Relaxed structures: TaNbN2

In TaNbN2, every Ta atom was replaced by Ti, Zr or Hf. Each began in the structure of TaNbN2, and the atoms and the lattice relaxed within its symmetry.

TaNbN2 (Pmma), relaxed in vdW-DF-cx (VASP):
{"group": "Pmma", "cell": {"a": 5.588, "b": 2.964, "c": 5.135}, "sites": [["N", "2a", 0, 0, 0], ["N", "2d", 0, 0.5, 0.5], ["Nb", "2f", 0.25, 0.5, 0.1655], ["Ta", "2e", 0.25, 0, 0.6683]]}

TaNbN2 (Pmma), relaxed in MS-B86bl (VASP):
{"group": "Pmma", "cell": {"a": 5.584, "b": 2.962, "c": 5.131}, "sites": [["N", "2a", 0, 0, 0], ["N", "2d", 0, 0.5, 0.5], ["Nb", "2f", 0.25, 0.5, 0.1655], ["Ta", "2e", 0.25, 0, 0.6683]]}

TaNbN2 (Pmma), relaxed in SCAN (VASP):
{"group": "Pmma", "cell": {"a": 5.617, "b": 2.963, "c": 5.131}, "sites": [["N", "2a", 0, 0, 0], ["N", "2d", 0, 0.5, 0.5], ["Nb", "2f", 0.25, 0.5, 0.1649], ["Ta", "2e", 0.25, 0, 0.6678]]}

TiNbN2 (Pmma), relaxed in PBEsol (our DFT code):
{"group": "Pmma", "cell": {"a": 5.294, "b": 2.94, "c": 5.084}, "sites": [["N", "2a", 0, 0, 0], ["N", "2d", 0, 0.5, 0.5], ["Nb", "2f", 0.25, 0.5, 0.1702], ["Ti", "2e", 0.25, 0, 0.6644]]}

TiNbN2 (Pmma), relaxed in MS-B86bl (VASP):
{"group": "Pmma", "cell": {"a": 5.346, "b": 2.962, "c": 5.12}, "sites": [["N", "2a", 0, 0, 0], ["N", "2d", 0, 0.5, 0.5], ["Nb", "2f", 0.25, 0.5, 0.17], ["Ti", "2e", 0.25, 0, 0.6642]]}

TiNbN2 (Pmma), relaxed in SCAN (VASP):
{"group": "Pmma", "cell": {"a": 5.37, "b": 2.966, "c": 5.129}, "sites": [["N", "2a", 0, 0, 0], ["N", "2d", 0, 0.5, 0.5], ["Nb", "2f", 0.25, 0.5, 0.1698], ["Ti", "2e", 0.25, 0, 0.6637]]}

TiNbN2 (Pmma), relaxed in HSE06 (our DFT code):
{"group": "Pmma", "cell": {"a": 5.303, "b": 2.939, "c": 5.082}, "sites": [["N", "2a", 0, 0, 0], ["N", "2d", 0, 0.5, 0.5], ["Nb", "2f", 0.25, 0.5, 0.1699], ["Ti", "2e", 0.25, 0, 0.6641]]}

ZrNbN2 (Pmma), relaxed in MS-B86bl (VASP):
{"group": "Pmma", "cell": {"a": 5.522, "b": 3.077, "c": 5.334}, "sites": [["N", "2a", 0, 0, 0], ["N", "2d", 0, 0.5, 0.5], ["Nb", "2f", 0.25, 0.5, 0.1665], ["Zr", "2e", 0.25, 0, 0.6679]]}

ZrNbN2 (Pmma), relaxed in SCAN (VASP):
{"group": "Pmma", "cell": {"a": 5.544, "b": 3.082, "c": 5.34}, "sites": [["N", "2a", 0, 0, 0], ["N", "2d", 0, 0.5, 0.5], ["Nb", "2f", 0.25, 0.5, 0.1664], ["Zr", "2e", 0.25, 0, 0.6681]]}

ZrNbN2 (Pmma), relaxed in HSE06 (our DFT code):
{"group": "Pmma", "cell": {"a": 5.484, "b": 3.061, "c": 5.304}, "sites": [["N", "2a", 0, 0, 0], ["N", "2d", 0, 0.5, 0.5], ["Nb", "2f", 0.25, 0.5, 0.1654], ["Zr", "2e", 0.25, 0, 0.6677]]}

HfNbN2 (Pmma), relaxed in PBEsol (our DFT code):
{"group": "Pmma", "cell": {"a": 5.458, "b": 3.039, "c": 5.265}, "sites": [["Hf", "2e", 0.25, 0, 0.6678], ["N", "2a", 0, 0, 0], ["N", "2d", 0, 0.5, 0.5], ["Nb", "2f", 0.25, 0.5, 0.1656]]}

HfNbN2 (Pmma), relaxed in vdW-DF-cx (VASP):
{"group": "Pmma", "cell": {"a": 5.497, "b": 3.05, "c": 5.281}, "sites": [["Hf", "2e", 0.25, 0, 0.6678], ["N", "2a", 0, 0, 0], ["N", "2d", 0, 0.5, 0.5], ["Nb", "2f", 0.25, 0.5, 0.1652]]}

HfNbN2 (Pmma), relaxed in MS-B86bl (VASP):
{"group": "Pmma", "cell": {"a": 5.495, "b": 3.05, "c": 5.283}, "sites": [["Hf", "2e", 0.25, 0, 0.6678], ["N", "2a", 0, 0, 0], ["N", "2d", 0, 0.5, 0.5], ["Nb", "2f", 0.25, 0.5, 0.1649]]}

HfNbN2 (Pmma), relaxed in SCAN (VASP):
{"group": "Pmma", "cell": {"a": 5.512, "b": 3.05, "c": 5.28}, "sites": [["Hf", "2e", 0.25, 0, 0.6677], ["N", "2a", 0, 0, 0], ["N", "2d", 0, 0.5, 0.5], ["Nb", "2f", 0.25, 0.5, 0.1645]]}

HfNbN2 (Pmma), relaxed in HSE06 (our DFT code):
{"group": "Pmma", "cell": {"a": 5.472, "b": 3.047, "c": 5.28}, "sites": [["Hf", "2e", 0.25, 0, 0.668], ["N", "2a", 0, 0, 0], ["N", "2d", 0, 0.5, 0.5], ["Nb", "2f", 0.25, 0.5, 0.1639]]}

ZrNbN2 (Pmma), held on the lattice of TaNbN2, relaxed in r2SCAN (our DFT code):
{"group": "Pmma", "cell": {"a": 5.602, "b": 2.959, "c": 5.127}, "sites": [["N", "2a", 0, 0, 0], ["N", "2d", 0, 0.5, 0.5], ["Nb", "2f", 0.25, 0.5, 0.1669], ["Zr", "2e", 0.25, 0, 0.6671]]}

ZrNbN2 (Pmma), held on the lattice of TaNbN2, relaxed in PBEsol (our DFT code):
{"group": "Pmma", "cell": {"a": 5.534, "b": 2.951, "c": 5.112}, "sites": [["N", "2a", 0, 0, 0], ["N", "2d", 0, 0.5, 0.5], ["Nb", "2f", 0.25, 0.5, 0.1674], ["Zr", "2e", 0.25, 0, 0.6671]]}

ZrNbN2 (Pmma), held on the lattice of TaNbN2, relaxed in MS-B86bl (VASP):
{"group": "Pmma", "cell": {"a": 5.584, "b": 2.962, "c": 5.131}, "sites": [["N", "2a", 0, 0, 0], ["N", "2d", 0, 0.5, 0.5], ["Nb", "2f", 0.25, 0.5, 0.167], ["Zr", "2e", 0.25, 0, 0.6671]]}

ZrNbN2 (Pmma), held on the lattice of TaNbN2, relaxed in SCAN (VASP):
{"group": "Pmma", "cell": {"a": 5.617, "b": 2.963, "c": 5.131}, "sites": [["N", "2a", 0, 0, 0], ["N", "2d", 0, 0.5, 0.5], ["Nb", "2f", 0.25, 0.5, 0.166], ["Zr", "2e", 0.25, 0, 0.6667]]}

ZrNbN2 (Pmma), held on the lattice of TaNbN2, relaxed in HSE06 (our DFT code):
{"group": "Pmma", "cell": {"a": 5.572, "b": 2.946, "c": 5.102}, "sites": [["N", "2a", 0, 0, 0], ["N", "2d", 0, 0.5, 0.5], ["Nb", "2f", 0.25, 0.5, 0.1673], ["Zr", "2e", 0.25, 0, 0.6678]]}
